Relaxed structures from a DFT study of interstitial Mo in AlP (F-43m)

They can include metastable forms and reference structures, such as a clean host or a free molecule. Learned potentials proposed many of the starting structures, and made any amorphous part.

A periodic cell (Al64MoP64, charge +1, net moment 1 μB), relaxed in r2SCAN:
129
Lattice="-10.9567 0 10.9567 0 10.9567 10.9567 -10.9567 10.9567 0" pbc="T T T"
Al -0.009 0.014 0.008
Al -2.73 0.016 2.73
Al -5.473 2.743 2.74
Al -8.218 5.483 2.742
Al -2.743 5.475 2.742
Al -10.956 8.227 2.739
Al -5.485 8.221 2.743
Al -8.224 10.961 2.743
P -4.112 4.113 4.111
P -6.85 6.851 4.111
P -9.587 9.591 4.109
P -12.323 12.334 4.109
Al -8.215 2.742 5.48
Al -2.741 2.743 5.473
Al -10.952 5.482 5.477
Al -5.481 5.482 5.48
Al -8.217 8.223 5.479
Al -2.745 8.221 5.484
Al -16.422 10.952 5.469
Al -10.952 10.962 5.472
Al -5.482 10.963 5.481
P -6.848 4.111 6.848
P -9.585 6.851 6.845
P -4.112 6.851 6.85
P -12.325 9.583 6.838
P -6.848 9.593 6.848
P -15.069 12.329 6.845
P -9.578 12.339 6.841
P -12.33 15.074 6.846
Al -10.955 2.742 8.223
Al -5.481 2.742 8.216
Al -13.697 5.476 8.223
Al -8.215 5.482 8.216
Al -2.744 5.483 8.219
Al -10.95 8.221 8.212
Al -5.479 8.223 8.217
Al -13.682 10.966 8.197
Al -8.213 10.964 8.214
Al -2.743 10.961 8.224
Al -10.988 13.668 8.198
Al -10.947 19.182 8.236
Al -16.346 8.306 8.294
Al -8.365 16.363 8.357
P -9.584 4.113 9.584
P -12.319 6.849 9.581
P -6.845 6.851 9.585
P -15.015 9.627 9.637
P -9.582 9.593 9.583
P -4.109 9.592 9.587
P -17.809 12.328 9.582
P -12.334 12.317 9.59
P -6.839 12.34 9.575
P -15.068 15.067 9.586
P -12.327 17.808 9.588
P -9.657 14.984 9.657
Al -16.428 5.478 10.949
Al -8.238 19.181 10.944
Al -13.69 2.742 10.962
Al -8.223 2.743 10.955
Al -10.952 5.475 10.954
Al -5.478 5.482 10.954
Al -13.674 8.196 10.977
Al -8.211 8.221 10.952
Al -2.74 8.225 10.956
Al -16.456 10.966 10.969
Al -10.951 10.952 10.953
Al -5.472 10.962 10.953
Al -13.703 13.695 10.95
Al -8.195 13.669 10.986
Al -10.982 16.447 10.981
P -12.326 4.116 12.326
P -15.072 6.849 12.33
P -9.581 6.85 12.321
P -17.816 9.582 12.324
P -12.327 9.592 12.326
P -6.837 9.582 12.328
P -20.544 12.333 12.328
P -15.065 12.318 12.319
P -9.587 12.318 12.333
P -4.109 12.334 12.323
P -17.808 15.075 12.325
P -12.327 15.052 12.326
P -6.844 15.076 12.327
P -15.065 17.808 12.326
P -9.588 17.808 12.326
P -12.327 20.549 12.326
Al -10.961 2.742 13.691
Al -8.225 5.478 13.701
Al -10.978 8.197 13.675
Al -13.701 10.952 13.7
Al -8.195 10.966 13.683
Al -16.456 13.669 13.666
Al -10.949 13.694 13.702
Al -13.671 16.447 13.672
Al -16.414 19.181 13.708
P -9.637 9.627 15.015
P -14.997 14.987 14.997
P -12.333 6.849 15.072
P -15.071 9.592 15.069
P -17.812 12.34 15.076
P -12.319 12.318 15.063
P -6.843 12.328 15.07
P -20.552 15.075 15.058
P -9.585 15.067 15.066
P -17.79 17.797 15.091
P -12.325 17.809 15.064
P -15.055 20.56 15.056
Al -16.288 16.369 16.297
Al -10.954 5.476 16.429
Al -8.303 8.305 16.356
Al -19.179 13.734 16.432
Al -13.704 19.184 16.415
Al -10.971 10.966 16.455
Al -13.666 13.669 16.455
P -12.326 9.582 17.814
P -15.075 12.339 17.811
P -9.584 12.329 17.807
P -12.322 15.073 17.806
P -17.806 15.161 17.804
P -20.523 17.796 17.819
Mo -17.805 17.799 17.804
P -15.083 17.799 17.79
P -17.804 20.534 17.804
Al -8.23 10.952 19.183
Al -16.43 13.735 19.175
P -12.329 12.333 20.543
P -15.057 15.075 20.55
P -17.822 17.798 20.515
P -20.554 20.56 20.552

A periodic cell (Al64MoP64, charge +3, net moment 3 μB), relaxed in r2SCAN:
129
Lattice="-10.9567 0 10.9567 0 10.9567 10.9567 -10.9567 10.9567 0" pbc="T T T"
Al -0.014 0.012 0.014
Al -2.726 2.724 0.014
Al -5.45 5.45 0.011
Al -8.245 8.245 0.008
Al -2.726 0.011 2.727
Al -5.465 2.74 2.742
Al -0.014 2.723 2.726
Al -2.741 5.463 2.742
Al -10.954 8.229 2.743
Al -8.23 10.953 2.742
Al -8.214 5.483 2.752
Al -5.483 8.214 2.753
P -4.109 4.109 4.11
P -6.848 6.848 4.115
P -9.586 9.586 4.111
P -12.326 12.325 4.11
Al -0.009 5.45 5.449
Al -5.451 0.01 5.45
Al -2.741 2.74 5.466
Al -8.214 2.752 5.483
Al -10.945 5.483 5.483
Al -5.478 5.478 5.479
Al -13.688 8.246 5.451
Al -8.217 8.216 5.48
Al -2.753 8.214 5.483
Al -5.483 10.944 5.483
Al -10.955 10.953 5.467
Al -8.246 13.688 5.45
P -6.848 4.115 6.848
P -9.582 6.849 6.849
P -4.114 6.848 6.848
P -12.326 9.58 6.849
P -6.848 9.583 6.848
P -15.073 12.329 6.85
P -9.579 12.326 6.848
P -12.329 15.074 6.848
Al -8.245 0.008 8.245
Al -10.955 2.74 8.231
Al -5.483 2.752 8.214
Al -13.687 5.451 8.246
Al -8.218 5.478 8.218
Al -2.752 5.483 8.214
Al -10.944 8.214 8.214
Al -5.479 8.216 8.217
Al -0.008 8.246 8.245
Al -8.214 10.945 8.214
Al -13.661 10.992 8.192
Al -2.742 10.953 8.231
Al -10.99 13.663 8.188
Al -5.45 13.687 8.247
Al -16.288 8.367 8.366
Al -8.365 16.29 8.364
P -9.587 4.109 9.587
P -12.324 6.849 9.581
P -6.849 6.849 9.582
P -9.587 9.588 9.586
P -4.11 9.586 9.586
P -17.804 12.328 9.58
P -12.326 12.33 9.595
P -6.848 12.325 9.58
P -15.067 15.069 9.586
P -12.327 17.806 9.579
P -14.973 9.676 9.678
P -9.674 14.975 9.675
Al -5.483 5.483 10.944
Al -8.214 8.214 10.944
Al -8.231 2.74 10.955
Al -10.955 5.464 10.955
Al -13.66 8.188 10.993
Al -2.742 8.229 10.955
Al -16.461 10.99 10.99
Al -10.951 10.952 10.95
Al -5.465 10.953 10.955
Al -13.703 13.705 10.951
Al -8.188 13.662 10.991
Al -10.988 16.462 10.988
P -12.327 4.108 12.327
P -15.073 6.85 12.33
P -9.581 6.849 12.324
P -17.804 9.581 12.327
P -12.327 9.597 12.327
P -6.85 9.581 12.325
P -20.543 12.325 12.327
P -15.059 12.329 12.327
P -9.596 12.33 12.326
P -4.11 12.326 12.327
P -17.806 15.074 12.325
P -12.326 15.061 12.325
P -6.848 15.074 12.329
P -15.074 17.805 12.325
P -9.579 17.805 12.327
P -12.326 20.543 12.327
Al -8.246 5.451 13.688
Al -10.992 8.189 13.66
Al -5.451 8.246 13.687
Al -13.703 10.953 13.703
Al -8.191 10.992 13.661
Al -16.464 13.663 13.663
Al -10.951 13.705 13.703
Al -13.663 16.462 13.663
P -9.679 9.677 14.972
P -14.979 14.977 14.979
P -12.33 6.849 15.073
P -15.066 9.589 15.066
P -17.805 12.326 15.073
P -12.327 12.329 15.058
P -6.85 12.329 15.073
P -20.554 15.057 15.055
P -9.586 15.068 15.067
P -17.802 17.805 15.126
P -12.326 17.805 15.074
P -15.058 20.553 15.058
Al -8.367 8.367 16.287
Al -16.29 16.29 16.289
Al -10.991 10.991 16.461
Al -13.662 13.663 16.464
P -12.327 9.58 17.803
P -15.073 12.325 17.805
P -9.58 12.328 17.804
P -17.805 15.126 17.806
P -12.325 15.074 17.805
P -20.484 17.803 17.807
Mo -17.805 17.806 17.805
P -15.126 17.804 17.803
P -17.804 20.485 17.804
P -12.327 12.326 20.543
P -17.806 17.803 20.484
P -15.056 15.058 20.554
P -20.552 20.554 20.553

A periodic cell (Al27MoP27, charge +3, net moment 3 μB), relaxed in HSE06:
55
Lattice="-8.2175 0 8.2175 0 8.2175 8.2175 -8.2175 8.2175 0" pbc="T T T"
Al -2.714 2.709 0.005
Al -5.507 5.503 0.006
Al -8.216 8.213 0.003
Al -8.215 5.503 2.713
Al -10.931 8.216 2.716
Al -5.506 8.211 2.713
Al -8.22 10.927 2.718
Al -5.469 2.746 2.751
Al -2.747 5.467 2.75
P -4.109 4.111 4.111
P -6.841 6.84 4.111
P -9.596 9.594 4.112
Al -8.218 8.216 5.425
Al -8.215 2.709 5.506
Al -2.748 2.747 5.471
Al -5.47 5.467 5.472
Al -13.722 8.217 5.507
Al -2.712 8.212 5.509
Al -8.22 13.719 5.508
Al -10.81 5.625 5.628
Al -5.622 10.81 5.624
P -6.841 4.107 6.843
P -4.108 6.84 6.843
P -12.325 9.595 6.841
P -9.596 12.326 6.842
P -9.503 6.927 6.935
P -6.923 9.507 6.927
Al -8.218 5.413 8.22
Al -11.013 8.216 8.22
Al -5.42 8.216 8.22
Al -13.721 10.926 8.217
Al -8.218 11.006 8.22
Al -10.929 13.719 8.218
P -6.933 6.93 9.503
P -9.511 9.507 9.513
P -9.595 4.107 9.597
P -12.326 6.84 9.597
P -15.072 9.582 9.584
P -4.109 9.595 9.599
P -6.84 12.325 9.597
P -9.582 15.071 9.584
P -12.319 12.32 9.653
Al -5.626 5.626 10.811
Al -10.813 10.81 10.815
Al -8.217 8.215 11.016
P -9.595 6.84 12.329
P -12.327 9.649 12.328
P -6.84 9.595 12.328
P -15.001 12.321 12.337
Mo -12.326 12.328 12.329
P -9.65 12.322 12.321
P -12.326 15.004 12.331
P -12.334 12.323 15.005
P -9.581 9.581 15.075
P -15.071 15.07 15.072

A periodic cell (Al27MoP27, charge +2, net moment 2 μB), relaxed in HSE06:
55
Lattice="-8.2175 0 8.2175 0 8.2175 8.2175 -8.2175 8.2175 0" pbc="T T T"
Al -0.001 0.001 0.002
Al -5.473 2.747 2.746
Al -2.747 5.471 2.744
Al -10.935 8.224 2.725
Al -8.219 10.934 2.729
P -4.11 4.112 4.111
P -6.844 6.843 4.107
P -9.591 9.594 4.116
Al -8.219 8.21 5.441
Al -5.497 0.006 5.5
Al -2.745 2.746 5.476
Al -5.474 5.471 5.475
Al -8.218 13.713 5.5
Al -10.844 5.638 5.583
Al -5.637 10.824 5.594
P -6.843 4.1 6.839
P -4.103 6.842 6.841
P -12.325 9.595 6.846
P -9.592 12.327 6.847
P -9.509 6.899 6.929
P -6.907 9.502 6.929
Al -8.206 5.415 8.232
Al -11 8.209 8.216
Al -5.425 8.199 8.235
Al -13.709 10.936 8.223
Al -8.214 10.993 8.22
Al -10.937 13.71 8.225
P -6.892 6.882 9.542
P -9.507 9.5 9.523
P -9.6 4.101 9.593
P -12.333 6.843 9.593
P -15.072 9.588 9.584
P -4.106 9.599 9.594
P -12.304 12.308 9.634
P -6.844 12.332 9.593
P -9.587 15.077 9.584
Al -10.828 10.819 10.81
Al -5.567 5.589 10.885
Al -13.714 8.227 10.944
Al -8.231 13.713 10.941
Al -8.201 8.198 11.008
P -9.597 6.843 12.331
P -6.844 9.599 12.328
P -12.326 9.659 12.326
P -15.035 12.312 12.348
Mo -12.327 12.335 12.329
P -9.656 12.317 12.315
P -12.313 15.056 12.341
Al -10.944 8.227 13.709
Al -8.231 10.938 13.705
P -12.339 12.319 14.992
P -9.585 9.585 15.07
P -15.073 15.077 15.067
Al -10.949 10.94 16.422
Al -13.716 13.713 16.422

A periodic cell (Al27MoP27, charge +1, net moment 1 μB), relaxed in HSE06:
55
Lattice="-8.2175 0 8.2175 0 8.2175 8.2175 -8.2175 8.2175 0" pbc="T T T"
Al -5.476 2.74 2.743
Al -2.745 5.479 2.745
Al -8.209 10.952 2.744
P -4.109 4.11 4.111
P -6.838 6.848 4.097
P -9.591 9.591 4.11
Al -8.23 8.194 5.441
Al -2.741 2.74 5.479
Al -5.473 5.479 5.476
Al -8.208 13.701 5.502
Al -10.872 5.555 5.552
Al -5.626 10.874 5.619
P -6.837 4.103 6.842
P -4.092 6.846 6.841
P -12.331 9.592 6.845
P -9.547 6.867 6.894
P -6.906 9.493 6.913
P -9.585 12.321 6.852
Al -8.219 0.013 8.218
Al -8.217 5.426 8.221
Al -11.001 8.195 8.208
Al -5.433 8.194 8.235
Al -13.695 10.954 8.23
Al -8.218 10.965 8.222
Al -10.932 13.701 8.231
Al -5.501 13.7 8.207
P -6.889 6.869 9.547
P -9.531 9.495 9.533
P -9.596 4.102 9.599
P -12.344 6.847 9.599
P -15.071 9.601 9.585
P -4.103 9.592 9.595
P -12.3 12.32 9.619
P -6.849 12.323 9.587
P -9.58 15.082 9.583
Al -10.812 10.88 10.823
Al -5.561 5.554 10.885
Al -8.226 13.703 10.938
Al -8.205 8.195 11.001
Al -13.7 8.253 10.957
Al -10.946 16.425 10.953
P -9.597 6.846 12.342
P -6.842 9.591 12.331
P -12.327 9.685 12.33
Mo -12.328 12.332 12.327
P -9.611 12.32 12.303
P -12.326 15.049 12.328
P -15.04 12.318 12.355
Al -10.952 8.251 13.7
Al -8.223 10.954 13.697
Al -13.704 16.425 13.705
P -12.355 12.318 15.033
P -9.584 9.604 15.069
P -15.073 15.081 15.073
Al -10.958 10.956 16.427

A periodic cell (Al27MoP27), relaxed in HSE06:
55
Lattice="-8.2175 0 8.2175 0 8.2175 8.2175 -8.2175 8.2175 0" pbc="T T T"
Al -2.739 5.477 2.742
P -4.109 4.108 4.111
P -6.846 6.843 4.098
P -9.591 9.588 4.106
Al -5.478 5.477 5.48
Al -8.218 8.208 5.451
Al -10.954 10.954 5.483
Al -10.885 5.551 5.554
Al -5.556 10.875 5.56
P -6.841 4.094 6.843
P -4.095 6.841 6.847
P -12.331 9.588 6.846
P -9.547 6.877 6.891
P -6.883 9.537 6.889
P -9.587 12.331 6.851
Al -8.219 0.01 8.218
Al -8.216 5.435 8.222
Al -10.986 8.207 8.219
Al -5.445 8.207 8.223
Al -13.684 10.956 8.239
Al -8.217 10.973 8.221
Al -10.949 13.691 8.241
P -9.593 4.093 9.597
P -12.34 6.843 9.592
P -6.886 6.878 9.551
P -9.548 9.537 9.553
P -15.066 9.593 9.589
P -4.101 9.589 9.595
P -12.315 12.331 9.614
P -6.849 12.332 9.59
P -9.582 15.079 9.582
Al -5.548 5.55 10.888
Al -10.878 10.875 10.879
Al -13.695 8.235 10.961
Al -8.214 8.207 10.992
Al -16.413 10.956 10.972
Al -5.48 10.954 10.957
Al -8.24 13.693 10.952
Al -10.958 16.412 10.963
P -9.59 6.842 12.342
P -12.329 9.615 12.325
P -6.843 9.589 12.335
P -15.037 12.332 12.341
Mo -12.328 12.34 12.326
P -9.616 12.335 12.315
P -12.326 15.044 12.33
Al -10.961 8.235 13.694
Al -8.239 10.959 13.685
Al -16.413 13.69 13.705
Al -13.693 16.413 13.697
P -12.34 12.336 15.042
P -9.591 9.595 15.065
P -15.072 15.078 15.072
Al -10.969 10.959 16.418
Al -13.704 13.693 16.417

A periodic cell (Al27MoP27, charge +4, net moment 2 μB), relaxed in HSE06:
55
Lattice="-8.2175 0 8.2175 0 8.2175 8.2175 -8.2175 8.2175 0" pbc="T T T"
Al -0.1 0.101 0.103
Al -2.689 2.64 0.068
Al -5.462 5.498 0.21
Al -2.635 0.093 2.642
Al -0.102 2.699 2.644
Al -5.471 2.759 2.766
Al -8.181 5.484 2.775
Al -2.765 5.463 2.762
Al -5.486 8.207 2.776
P -4.117 4.114 4.118
P -6.835 6.849 4.125
P -9.577 9.597 4.146
Al -5.489 0.203 5.476
Al -8.203 2.763 5.492
Al -2.766 2.753 5.468
Al -10.75 5.489 5.502
Al -5.479 5.472 5.481
Al -0.193 5.468 5.478
Al -8.182 8.208 5.475
Al -2.756 8.175 5.49
Al -5.495 10.762 5.459
P -6.847 4.117 6.842
P -4.117 6.834 6.844
P -9.553 6.897 6.883
P -12.302 9.6 6.881
P -6.856 9.569 6.889
P -9.611 12.288 6.873
Al -5.497 2.755 8.194
Al -8.206 5.461 8.195
Al -2.768 5.469 8.189
Al -10.937 8.235 8.242
Al -5.472 8.175 8.204
Al -8.217 10.952 8.231
P -9.628 4.144 9.556
P -12.291 6.896 9.628
P -6.888 6.863 9.568
P -15.035 9.6 9.604
P -9.583 9.607 9.594
P -4.157 9.574 9.596
P -12.306 12.29 9.562
P -6.864 12.309 9.611
P -9.585 15.003 9.586
Al -5.487 5.464 10.762
Al -8.235 8.223 10.941
Al -10.949 10.952 10.956
P -9.604 6.865 12.294
P -12.285 9.564 12.317
P -6.89 9.611 12.295
P -15.046 12.273 12.343
P -9.568 12.313 12.305
P -12.332 15.031 12.318
Mo -13.7 13.712 13.693
P -9.593 9.583 15.024
P -12.319 12.367 15.071
P -15.077 15.026 15.076

A periodic cell (Al27MoP27, charge -2, net moment 2 μB), relaxed in HSE06:
55
Lattice="-8.2175 0 8.2175 0 8.2175 8.2175 -8.2175 8.2175 0" pbc="T T T"
Al -0.032 0.034 0.025
Al -2.726 0.03 2.716
Al -5.487 8.211 2.729
P -4.104 4.104 4.111
P -6.852 6.838 4.109
P -9.578 9.602 4.1
Al -5.477 5.469 5.486
Al -8.232 8.211 5.474
Al -2.724 8.208 5.486
Al -10.948 10.942 5.49
Al -5.493 10.904 5.462
P -9.596 6.84 6.84
P -12.334 9.576 6.849
P -9.568 12.324 6.848
P -6.852 4.104 6.862
P -4.099 6.838 6.859
P -6.855 9.562 6.854
Al -10.97 2.761 8.212
Al -8.223 5.486 8.229
Al -10.968 8.197 8.213
Al -5.474 8.208 8.232
Al -13.689 10.946 8.237
Al -8.21 10.947 8.22
Al -10.936 13.682 8.232
P -9.601 4.114 9.583
P -12.342 6.84 9.582
P -6.834 6.836 9.602
P -15.079 9.604 9.604
P -9.581 9.568 9.595
P -4.106 9.61 9.571
P -12.318 12.327 9.603
P -6.847 12.329 9.582
P -9.589 15.071 9.594
Al -8.229 13.686 10.949
Al -8.228 2.757 10.953
Al -10.955 5.488 10.958
Al -8.2 8.195 10.978
Al -10.955 10.947 10.966
Al -5.485 10.945 10.957
Al -13.663 13.702 10.998
P -12.252 15.18 12.232
P -9.574 6.832 12.345
P -12.319 9.559 12.321
P -6.837 9.576 12.345
P -15.102 12.255 12.268
P -9.597 12.331 12.333
Al -8.224 10.947 13.696
Al -16.388 13.707 13.733
Mo -13.692 13.685 13.711
Al -10.987 13.734 13.652
Al -13.692 16.382 13.711
P -9.609 9.611 15.075
P -12.312 12.272 15.088
P -15.167 15.185 15.156
Al -13.746 13.733 16.408

A periodic cell (Al27MoP27, charge -4), relaxed in HSE06:
55
Lattice="-8.2175 0 8.2175 0 8.2175 8.2175 -8.2175 8.2175 0" pbc="T T T"
Al -8.206 10.941 2.762
P -4.104 4.105 4.107
P -6.85 6.855 4.109
P -9.589 9.578 4.11
Al -5.48 5.474 5.484
Al -8.223 8.227 5.502
Al -10.944 10.938 5.491
P -9.598 6.838 6.84
P -12.339 9.578 6.841
P -6.835 9.613 6.839
P -9.576 12.339 6.839
P -6.858 4.101 6.857
P -4.107 6.858 6.853
Al -8.237 5.479 8.239
Al -10.97 8.201 8.212
Al -5.493 8.232 8.23
Al -13.693 10.935 8.236
Al -2.753 10.946 8.206
Al -8.207 10.969 8.212
Al -10.949 13.679 8.229
Al -8.218 16.41 8.218
P -9.586 4.068 9.59
P -12.337 6.838 9.585
P -6.841 6.843 9.595
P -15.081 9.578 9.589
P -9.589 9.59 9.589
P -4.093 9.578 9.593
P -12.341 12.337 9.597
P -6.833 12.337 9.58
P -9.589 15.057 9.591
Al -10.937 5.477 10.942
Al -5.483 10.936 10.945
Al -13.681 8.23 10.951
Al -8.209 8.202 10.971
Al -10.969 10.967 10.967
Al -13.695 13.693 11.025
Al -8.225 13.677 10.951
Al -10.955 16.411 10.967
P -15.159 12.295 12.228
P -9.582 6.839 12.34
P -12.342 9.613 12.34
P -6.84 9.58 12.338
P -9.601 12.338 12.338
P -12.27 15.165 12.251
Al -10.95 8.232 13.682
Al -8.237 10.936 13.691
Al -13.698 11.051 13.699
Al -16.364 13.692 13.702
Mo -13.699 13.687 13.698
Al -11.032 13.692 13.695
Al -13.698 16.372 13.699
P -9.588 9.579 15.081
P -15.134 15.165 15.138
P -12.24 12.291 15.16
Al -13.698 13.693 16.367

A periodic cell (Al27MoP27, charge +6), relaxed in HSE06:
55
Lattice="-8.2175 0 8.2175 0 8.2175 8.2175 -8.2175 8.2175 0" pbc="T T T"
Al -0.126 0.124 0.129
Al -2.596 2.594 0.12
Al -5.463 5.484 0.258
Al -2.593 0.121 2.597
Al -0.12 2.593 2.599
Al -5.45 2.756 2.762
Al -2.758 5.444 2.763
Al -8.163 5.47 2.772
Al -5.477 8.161 2.772
P -4.104 4.101 4.109
P -6.821 6.818 4.119
P -9.565 9.57 4.167
Al -5.47 0.257 5.467
Al -8.173 2.759 5.485
Al -2.758 2.756 5.456
Al -10.679 5.478 5.474
Al -5.464 5.451 5.469
Al -0.255 5.484 5.461
Al -8.165 8.162 5.463
Al -2.767 8.162 5.482
Al -5.466 10.679 5.467
P -6.826 4.105 6.83
P -4.114 6.818 6.825
P -9.543 6.876 6.89
P -6.87 9.548 6.876
P -12.272 9.605 6.885
P -9.596 12.278 6.872
Al -5.484 2.757 8.178
Al -8.175 5.44 8.178
Al -2.765 5.473 8.169
Al -10.923 8.227 8.23
Al -5.453 8.165 8.172
Al -8.215 10.931 8.22
P -6.886 6.88 9.542
P -9.578 4.144 9.579
P -12.263 6.881 9.611
P -14.991 9.569 9.589
P -9.58 9.597 9.577
P -4.156 9.574 9.57
P -12.282 12.279 9.553
P -6.868 12.277 9.6
P -9.573 14.977 9.582
Al -5.475 5.48 10.681
Al -8.228 8.23 10.919
Al -10.937 10.933 10.937
P -9.608 6.886 12.263
P -12.276 9.545 12.28
P -6.885 9.608 12.27
P -9.552 12.276 12.283
P -15.004 12.346 12.371
P -12.351 15.002 12.36
Mo -13.681 13.675 13.687
P -9.584 9.572 14.992
P -12.364 12.348 15.006
P -15.014 15.003 15.015

A periodic cell (Al27MoP27, charge -3, net moment 1 μB), relaxed in HSE06:
55
Lattice="-8.2175 0 8.2175 0 8.2175 8.2175 -8.2175 8.2175 0" pbc="T T T"
Al -8.212 10.937 2.753
P -4.106 4.101 4.115
P -6.851 6.857 4.11
P -9.593 9.58 4.109
Al -5.478 5.479 5.485
Al -8.228 8.222 5.494
Al -10.941 10.943 5.496
P -12.337 9.575 6.842
P -6.855 9.601 6.849
P -9.572 12.345 6.842
P -6.848 4.099 6.855
P -9.587 6.841 6.859
P -4.104 6.859 6.856
Al -8.23 5.465 8.237
Al -10.963 8.209 8.217
Al -5.494 8.227 8.227
Al -0.015 8.22 8.218
Al -13.686 10.94 8.238
Al -8.21 10.973 8.219
Al -2.764 10.95 8.203
Al -10.944 13.688 8.232
P -9.593 4.067 9.587
P -12.319 6.839 9.593
P -6.852 6.841 9.591
P -15.076 9.58 9.588
P -9.582 9.595 9.596
P -4.111 9.591 9.587
P -12.334 12.342 9.602
P -6.831 12.345 9.58
P -9.586 15.07 9.594
Al -13.686 8.222 10.949
Al -10.939 5.466 10.951
Al -8.206 8.205 10.975
Al -2.742 8.217 10.951
Al -5.49 10.941 10.955
Al -10.958 10.971 10.968
Al -13.709 13.698 11
Al -8.223 13.686 10.951
P -15.139 12.269 12.242
P -12.261 15.143 12.233
P -9.582 6.837 12.333
P -12.33 9.6 12.323
P -9.597 12.348 12.344
P -6.829 9.569 12.352
Al -10.951 8.226 13.683
Al -8.228 10.943 13.689
Al -13.711 10.979 13.686
Al -16.38 13.698 13.69
Mo -13.692 13.69 13.704
Al -11.003 13.728 13.706
Al -13.686 16.349 13.713
P -9.6 9.596 15.069
P -12.281 12.263 15.107
P -15.155 15.147 15.149
Al -13.69 13.728 16.391

A periodic cell (Al27MoP27, charge -1, net moment 3 μB), relaxed in HSE06:
55
Lattice="-8.2175 0 8.2175 0 8.2175 8.2175 -8.2175 8.2175 0" pbc="T T T"
Al -0.032 0.056 0.034
Al -5.534 5.51 0.023
Al -2.711 0.056 2.713
Al -2.744 5.479 2.743
Al -5.481 8.212 2.741
P -4.11 4.101 4.11
P -6.85 6.842 4.109
P -9.568 9.609 4.113
Al -10.933 5.509 5.431
Al -5.48 5.467 5.482
Al -0.022 5.506 5.529
Al -8.217 8.214 5.478
Al -2.738 8.211 5.487
Al -10.963 10.94 5.489
Al -5.484 10.895 5.476
P -9.584 6.848 6.843
P -12.339 9.561 6.837
P -6.85 4.099 6.853
P -4.108 6.839 6.854
P -6.855 9.571 6.861
P -9.594 12.316 6.858
Al -10.96 2.753 8.224
Al -8.217 5.478 8.219
Al -10.969 8.198 8.209
Al -5.476 8.21 8.224
Al -13.688 10.939 8.216
Al -8.22 10.947 8.222
Al -10.948 13.69 8.232
P -9.592 4.116 9.587
P -12.335 6.845 9.591
P -6.844 6.843 9.588
P -15.064 9.607 9.609
P -9.588 9.566 9.591
P -4.114 9.607 9.572
P -12.32 12.315 9.586
P -6.856 12.316 9.594
P -9.588 15.078 9.592
Al -13.646 13.724 10.942
Al -8.223 2.754 10.951
Al -8.206 8.197 10.973
Al -10.955 10.947 10.96
Al -5.489 10.94 10.966
Al -8.226 13.691 10.95
P -12.232 15.147 12.229
P -9.593 6.844 12.335
P -12.318 9.57 12.322
P -6.836 9.561 12.344
P -15.095 12.292 12.304
P -9.582 12.317 12.322
Al -8.214 10.94 13.692
Mo -13.696 13.679 13.702
Al -13.696 16.365 13.701
P -9.61 9.61 15.068
P -12.304 12.302 15.086
P -15.168 15.148 15.165

A periodic cell (Al27MoP27, charge +5, net moment 1 μB), relaxed in HSE06:
55
Lattice="-8.2175 0 8.2175 0 8.2175 8.2175 -8.2175 8.2175 0" pbc="T T T"
Al -0.131 0.139 0.116
Al -2.668 2.679 0.143
Al -5.502 5.506 0.221
Al -2.609 0.128 2.612
Al -0.126 2.626 2.661
Al -5.472 2.755 2.785
Al -8.17 5.472 2.762
Al -2.768 5.469 2.781
Al -5.489 8.172 2.758
P -4.119 4.115 4.123
P -6.837 6.833 4.119
P -9.594 9.572 4.184
Al -5.518 0.223 5.517
Al -8.203 2.759 5.502
Al -2.775 2.764 5.478
Al -10.716 5.447 5.486
Al -5.48 5.47 5.482
Al -0.223 5.534 5.503
Al -8.181 8.174 5.479
Al -2.769 8.199 5.495
Al -5.434 10.727 5.467
P -6.846 4.115 6.843
P -4.119 6.841 6.835
P -9.567 6.872 6.886
P -12.301 9.61 6.894
P -6.867 9.577 6.858
P -9.6 12.297 6.868
Al -5.5 2.764 8.199
Al -8.195 5.456 8.198
Al -2.765 5.482 8.176
Al -10.946 8.225 8.234
Al -5.469 8.194 8.177
Al -8.215 10.95 8.221
P -6.89 6.895 9.549
P -9.581 4.161 9.62
P -12.285 6.871 9.612
P -15.025 9.596 9.609
P -9.583 9.598 9.569
P -4.17 9.582 9.598
P -12.29 12.298 9.557
P -6.858 12.28 9.61
P -9.581 15.001 9.585
Al -5.492 5.478 10.704
Al -8.239 8.237 10.936
Al -10.942 10.94 10.935
P -9.616 6.899 12.292
P -12.29 9.549 12.269
P -6.896 9.604 12.302
P -9.553 12.287 12.279
P -15.026 12.352 12.349
P -12.347 15.016 12.37
Mo -13.68 13.684 13.669
P -9.631 9.623 15.04
P -12.347 12.315 15.022
P -15.045 15.008 15.089

A periodic cell (Al27MoP27, charge +3, net moment 3 μB), relaxed in DD-RSH-CAM:
55
Lattice="-8.2175 0 8.2175 0 8.2175 8.2175 -8.2175 8.2175 0" pbc="T T T"
Al -2.714 2.709 0.004
Al -5.507 5.503 0.005
Al -8.216 8.213 0.003
Al -8.215 5.503 2.713
Al -10.93 8.215 2.716
Al -5.506 8.211 2.713
Al -8.219 10.927 2.718
Al -5.469 2.746 2.751
Al -2.747 5.467 2.75
P -4.109 4.111 4.111
P -6.841 6.84 4.111
P -9.596 9.594 4.112
Al -8.217 8.215 5.425
Al -8.216 2.708 5.506
Al -2.748 2.746 5.471
Al -5.47 5.467 5.472
Al -13.722 8.217 5.508
Al -2.712 8.212 5.509
Al -8.22 13.719 5.509
Al -10.808 5.626 5.63
Al -5.623 10.808 5.626
P -6.841 4.107 6.842
P -4.108 6.84 6.843
P -12.325 9.595 6.84
P -9.596 12.326 6.842
P -9.501 6.929 6.937
P -6.924 9.506 6.928
Al -8.218 5.412 8.22
Al -11.013 8.215 8.22
Al -5.419 8.216 8.22
Al -13.721 10.926 8.217
Al -8.218 11.006 8.22
Al -10.929 13.719 8.219
P -6.935 6.932 9.501
P -9.51 9.506 9.512
P -9.595 4.107 9.597
P -12.326 6.84 9.597
P -15.072 9.582 9.584
P -4.109 9.595 9.599
P -6.841 12.325 9.597
P -9.582 15.072 9.583
P -12.318 12.32 9.652
Al -5.628 5.627 10.809
Al -10.812 10.808 10.814
Al -8.218 8.215 11.016
P -9.595 6.84 12.329
P -12.327 9.649 12.328
P -6.84 9.595 12.328
P -15.002 12.321 12.337
Mo -12.326 12.328 12.329
P -9.65 12.322 12.321
P -12.326 15.005 12.331
P -12.334 12.323 15.005
P -9.58 9.581 15.075
P -15.071 15.071 15.072
